Computed properties of VMoN2 (R-3m)

VMoN2 was built from ZrMoN2 (R-3m; itself made from NbN by substitution) by replacing Zr by Nb, then replacing Nb by Ta, then replacing Ta by V.

Method
The DFT code relaxed the cell in PBE, with the DFT code's soft PAW datasets, plane waves to 420 eV, Gaussian smearing of 0.1 eV. A copy was also relaxed with the machine-learned potential SevenNet-0.

Computing times, on virtual CPUs of a shared Intel Xeon (Granite Rapids) server
Method | k-points | One run
PBE | 14×14×14 | 38 s on 1 CPU
r2SCAN | 14×14×14 | 2.6 min on 1 CPU
SevenNet-0 | n/a | under 1 s on 1 CPU
One run is the wall time to compute the 4-atom cell from scratch, at fixed geometry with those k-points, plus any analysis of its bands, orbitals and charges, which differs between methods.

A machine-learned potential finds that this structure, once disturbed, distorts and gains at least 107 meV per atom. The density of states is a broadened average over interpolated bands, and can be 20% or more from the value at the Fermi level itself. The properties listed below are for a state without spin. A further run found that under PBE a magnetic state lies lower, so the missing moment comes from the set-up and isn't that functional's prediction. The Fermi velocity is from interpolated bands, which at times puts it 10 to 20% too low.

Structure
The crystal is trigonal (R-3m). Its primitive cell in fractional coordinates:
a, b, c = 2.949, 2.949, 5.299 Å; α, β, γ = 90°, 106.15°, 120°
N 0.4875 0.2438 0.7313
N 0.5125 0.7562 0.2687
V 0 0.5 0.5
Mo 0 0 0

Properties
Property | PBE | SevenNet-0
Formation energy (eV/atom) | −0.505 | −0.657
Volume per atom (Å³) | 9.45 | 9.55
Bulk modulus (GPa) | 322 | n/a
Density of states at E_F (states/eV per atom) | 0.83 | n/a
Shear modulus (GPa) | 100 | n/a
Debye temperature from elasticity (K) | 571 | n/a
Highest phonon at Γ (cm⁻¹) | 587 | 501
Mean Fermi velocity (10⁵ m/s) | 3.9 | n/a

It has no band gap in PBE, and the states at the Fermi level are mainly V d and Mo d.

Stability
At 0 K, PBE finds no imaginary vibration at the zone centre, though SevenNet-0 finds it unstable, with imaginary vibration at the zone centre (down to 212i cm⁻¹).